Monoclinic Cu2GaBSe3S from first principles

Cu2GaBSe3S was built from Ag2GaBSe4 (I-4) by rearranging the Ga and Ag atoms into a pattern of space group Ama2, then replacing Ag by Cu, then replacing 25% of the Se by S in an ordered pattern.

Method
Structure relaxed by r2SCAN in the program VASP. Also run on that structure: the hybrid HSE06 (VASP). Relaxed separately: PBEsol (VASP).

Computing times, on virtual CPUs of a shared Intel Xeon server
Method | k-points | One run
r2SCAN (VASP) | 6×6×5 | 6.3 min on 16 CPUs
PBEsol (VASP) | 6×6×5 | 4.5 min on 8 CPUs
HSE06 (VASP) | 3×3×3 | 19 min on 16 CPUs
One run is the wall time to compute the 16-atom cell from scratch, at fixed geometry with those k-points, plus any analysis of its bands, orbitals and charges, which differs between methods.

The formation energy's elemental references include the S8 molecule.

Structure
The crystal is monoclinic (Pm). Its primitive cell in POSCAR format:
Cu2GaBSe3S
1.0
-2.6552 2.6552 5.1464
2.7069 -2.7069 5.1996
5.3701 5.3701 0
B Ga Cu Se S
2 2 4 6 2
Direct
0.5292 0.9702 0.25
0.9979 0.5084 0.75
0.5068 0.5118 0.9943
0.5068 0.5118 0.5057
0.9837 0.9838 0.487
0.9837 0.9838 0.013
0.9811 0.5242 0.25
0.5067 0.0114 0.75
0.376 0.8984 0.0246
0.899 0.3709 0.525
0.376 0.8984 0.4754
0.899 0.3709 0.975
0.3855 0.342 0.25
0.9006 0.8335 0.75
0.8301 0.8911 0.25
0.338 0.3892 0.75

Properties
Band gap (eV): r2SCAN gives 0.00, HSE06 gives 0.40, PBEsol gives 0.00
Formation energy (eV/atom): r2SCAN gives −0.378, PBEsol gives −0.297
Volume per atom (Å³): r2SCAN gives 18.62, PBEsol gives 18.28

It has no band gap in r2SCAN.

Stability
At 0 K, the machine-learned potential PET-MAD-S 1.6 finds no imaginary vibration in a supercell of 64 atoms. Its r2SCAN energy of mixing from Cu2GaBSe4 and Cu2GaBS4 in the Ama2 structure is +3 meV/atom.